Computed properties of MnSiAl2 (I4/mmm)

MnSiAl2 was built from MnGaAl2 (I4/mmm) by replacing Ga by Si.

Method
We optimised the atoms and lattice with plane-wave PBEsol in VASP, keeping the symmetry. For comparison we relaxed it with the hybrid HSE06 (our DFT code) and the machine-learned potential MACE-MPA-0.

Computing times, on virtual CPUs of a shared AMD EPYC server
Method | k-points | One run
PBEsol (VASP) | 13×13×13 | not given
r2SCAN (our DFT code) | 13×13×13 | 1.8 min on 2 CPUs
HSE12s (our DFT code) | 11×11×11 | 36 s on 8 CPUs
HSE06 (our DFT code) | 11×11×11 | 30 s on 8 CPUs
RPA@PBEsol (VASP) | n/a | not given
MACE-MPA-0 | n/a | under 1 s on 1 CPU
PBEsol+DMFT (w2dynamics) | 16×16×16 | not given
One run is the wall time to compute the 4-atom cell from scratch, at fixed geometry with those k-points, plus any analysis of its bands, orbitals and charges, which differs between methods. The RPA's time for a cell covers about twenty starts of its program, on the primitive cell and several k-meshes, which count as one run. DMFT's k-points and times are for primitive cells, which can have fewer atoms, and one run covers its bands and all the iterations of its loop.

The formation energy's elemental references include antiferromagnetic fcc Mn. The anisotropy is the energy with the spins across an axis, as a mean over such directions, less that with them along it. Here that axis is the crystal's main axis of symmetry. It is the spin-orbit part alone, with no dipolar or shape energy, for a perfectly ordered crystal at 0 K, from the magnetic force theorem on a finer k-mesh than the one listed (in the first method, 24×24×24). In tests on 17 metals, PBEsol gave the measured sign for 16, but came within a factor of two for only 10. HSE06 tends to make a metal's bands too wide and its moments too large, so a GGA is often nearer to measurement. Bulk MnSiAl2 was computed with parallel spins. At its relaxed geometry under PBEsol, the lower of two antiparallel starts ends about 65 meV per magnetic atom higher, and no other order was tried.

Properties
Formation energy (eV/atom): PBEsol gives −0.132, MACE-MPA-0 gives −0.155
Spin moment per atom (μB): PBEsol gives 0.56, HSE06 gives 0.88
Volume per atom (Å³): PBEsol gives 13.33, MACE-MPA-0 gives 12.99
Magnetocrystalline anisotropy (positive for an easy axis), in meV/atom: PBEsol gives −0.118

It has no band gap in PBEsol, and the states at the Fermi level are mainly Mn d. It has none in HSE12s or HSE06 either. Dynamical mean-field theory (PBEsol+DMFT in w2dynamics; U = 6 eV and J = 0.76 eV on Mn d) describes the paramagnet at 600 K. Such results depend on U and J. The paramagnet is a metal whose quasiparticles are damped, so its mass enhancement is rough. It has a mass enhancement of 3.2 and unscreened d moments of up to 1.6 μB.

Stability
At 0 K, PBEsol finds no imaginary vibration at the zone centre. The RPA's numerical error is about 5 meV per atom in a crystal with a clear gap and 15 in one without (40 in a magnetic metal), or at times three times that, so it doesn't resolve smaller differences. Its formation energies count from magnetic elements whose own energies can be 0.1 to 0.2 eV per atom off. In RPA@PBEsol (VASP), at the PBEsol geometry and so with some strain energy, this crystal's formation energy from the elements is −0.077 eV/atom.

Structure
The crystal is tetragonal (I4/mmm). Its primitive cell in POSCAR format:
MnSiAl2
1.0
-1.8481 1.8481 3.9028
1.8481 -1.8481 3.9028
1.8481 1.8481 -3.9028
Al Mn Si
2 1 1
Direct
0.75 0.25 0.5
0.25 0.75 0.5
0 0 0
0.5 0.5 0